Orthorhombic Ni3Ag3Sn2 from first principles

Ni3Ag3Sn2 was modelled from Ni3Cu3Sn2 (Amm2; itself made from Cu3Sn by substitution) by replacing Cu by Ag.

Method
Structure relaxed by PBEsol in the program VASP. Relaxed separately: the machine-learned potential MACE-MPA-0.

Computing times, on virtual CPUs of a shared server
Method | k-points | One run
PBEsol (VASP) | 9×9×9 | 2.2 min on 4 CPUs
r2SCAN (VASP) | 9×9×9 | 4.1 min on 12 CPUs
MACE-MPA-0 | n/a | under 1 s on 1 CPU
One run is the wall time to compute the 8-atom cell from scratch, at fixed geometry with those k-points, plus any analysis of its bands, orbitals and charges, which differs between methods.

The density of states is a broadened average over interpolated bands, and can be 20% or more from the value at the Fermi level itself. The properties listed below are for a state with no moment on Ni.

Properties
Method | Formation energy (eV/atom) | Volume per atom (Å³) | Bulk modulus (GPa) | Density of states at E_F (states/eV per atom)
PBEsol | 0.015 | 15.28 | n/a | 0.56
MACE-MPA-0 | 0.047 | 16.17 | 99 | n/a

It has no band gap in PBEsol, and the states at the Fermi level are mainly Ni d.

Stability
At 0 K, MACE-MPA-0 finds a vibration that is very soft or unstable.

Structure
data_Ni3Ag3Sn2
_symmetry_space_group_name_H-M 'Amm2'
_symmetry_Int_Tables_number 38
_cell_length_a 4.448
_cell_length_b 5.621
_cell_length_c 9.782
_cell_angle_alpha 90
_cell_angle_beta 90
_cell_angle_gamma 90
loop_
_atom_site_label
_atom_site_fract_x
_atom_site_fract_y
_atom_site_fract_z
Ni1 0 0.2612 0.0878
Ni2 0.5 0 0.1606
Ag1 0.5 0.2508 0.4235
Ag2 0 0 0.8477
Sn1 0.5 0 0.6627
Sn2 0 0 0.3065